Crystal record: V2Sb2Fe2O9 (P21/c)

The starting structure is that of Bi2Fe4O9 (Pbam), with the Fe on one of its sites replaced by V, and Bi replaced by Sb.

Method
VASP relaxed the atoms and the lattice in PBE+U, with PBE PAW potentials (O, V_pv, Fe_pv, Sb), a 520 eV cutoff, Gaussian smearing of 0.05 eV, U = 3.25 eV on V d, U = 5.3 eV on Fe d and 3×3×4 k-points along the computed cell's own vectors. r2SCAN was run once at that geometry, with no U, from the same starting spins. The spins are collinear and spin–orbit coupling is left out, so no moment has an orbital part. An atom's moment is the part within a sphere round it, so the atoms' moments needn't add up to the cell's. In a test, such moments on V to Ni lay typically 0.2 to 0.4 μB from measured ordered moments. In a test, a search of spin orders like the one below ended with antiparallel spins for three in four known antiferromagnets, and with parallel ones for seven in eight ferromagnets.

Computing times, on virtual CPUs of a shared Intel Xeon server
Method | k-points | Work | Runs | Total CPU time
PBE+U (VASP) | 3×3×4 | 1 cell of 30 atoms, relaxed | 9 | 7.2 h
r2SCAN (VASP) | 3×3×4 | 1 cell of 30 atoms, fixed geometry | 1 | 85 min
A total includes any relaxation, mostly from another method's geometry, and further runs for band edges, spin states, other properties or references, whose cells and meshes can differ.

The relaxed crystal lies within 0.1 Å of the higher symmetry Pbam. In a test of crystals so near a higher symmetry, about one in twenty had stopped over 1 meV per atom short of its minimum. The PBE+U formation energy is against the pure elements, each relaxed by the same method but with no U on V or Fe. It includes the fitted corrections of Wang et al. (2021) that the Materials Project uses: −0.687 eV for each O, −1.700 eV for each V and −2.256 eV for each Fe. In a test on known compounds, such values lay typically 0.05 eV per atom from measured enthalpies, and over 0.18 in one case of ten. It doesn't show whether the crystal is stable against other compounds.

Structure
The crystal is monoclinic (P21/c). Its 30-atom cell in POSCAR format:
V2Sb2Fe2O9
1.0
8.1139 0 -0.0038
0 8.4101 0
-0.0029 0 6.1462
O V Fe Sb
18 4 4 4
Direct
0.5 0.5 0.5
0 0 0.5
0.8527 0.3035 0.2363
0.1473 0.6967 0.2377
0.3527 0.1967 0.7623
0.6473 0.8035 0.7637
0.1473 0.6965 0.7637
0.8527 0.3033 0.7623
0.6473 0.8033 0.2377
0.3527 0.1965 0.2363
0.6213 0.1077 0.5
0.3787 0.8923 0.5
0.1213 0.3923 0.5
0.8787 0.6077 0.5
0.645 0.0821 0.0005
0.355 0.9179 0.9995
0.145 0.4179 0.0005
0.855 0.5821 0.9995
0.8527 0.1703 0.4997
0.1473 0.8297 0.5003
0.3527 0.3297 0.4997
0.6473 0.6703 0.5003
0.0015 0.4994 0.2572
0.4985 0.9994 0.7428
0.9985 0.5006 0.7428
0.5015 0.0006 0.2572
0.6815 0.323 0.9996
0.3185 0.677 0.0004
0.1815 0.177 0.9996
0.8185 0.823 0.0004

Spin moments in μB, in the same order of atoms:
PBE+U: 0.00 0.00 0.06 0.08 0.08 0.06 −0.06 −0.08 −0.08 −0.06 −0.02 0.02 0.02 −0.02 0.00 0.00 0.00 0.00 1.84 −1.84 −1.84 1.84 4.29 4.29 −4.29 −4.29 0.01 −0.01 −0.01 0.01
r2SCAN: 0.00 0.00 0.06 0.09 0.09 0.06 −0.06 −0.09 −0.09 −0.06 −0.03 0.03 0.03 −0.03 −0.01 0.01 0.01 −0.01 1.70 −1.70 −1.70 1.70 4.07 4.07 −4.07 −4.07 0.01 −0.01 −0.01 0.01

Results
Property | Method and value
Net spin moment of the 30-atom cell | PBE+U gives 0.00 μB, r2SCAN gives 0.00 μB
Formation energy | PBE+U gives −1.959 eV/atom
Volume | PBE+U gives 13.98 Å³ per atom

In PBE+U the state given has antiparallel spins that cancel, and a gap at the computed k-points. Its spins started with sizes of 3 μB on V and 5 μB on Fe. The crystal was first relaxed from a start with parallel spins, and two other patterns of signs were then tried at that geometry. The lower lay 39 meV per atom of Fe or V below the first state, so it was relaxed in its turn and is the one given. The first had parallel spins, with a net moment of 28.00 μB for this cell. An order that wasn't tried may lie lower. The relaxation kept the symmetry of the atoms and their starting spins. Any distortions of under 0.02 Å were then averaged out. The crystal started in the space group Pbam and ended in P21/c. That change may belong to this one state at 0 K, and need not be seen in a sample.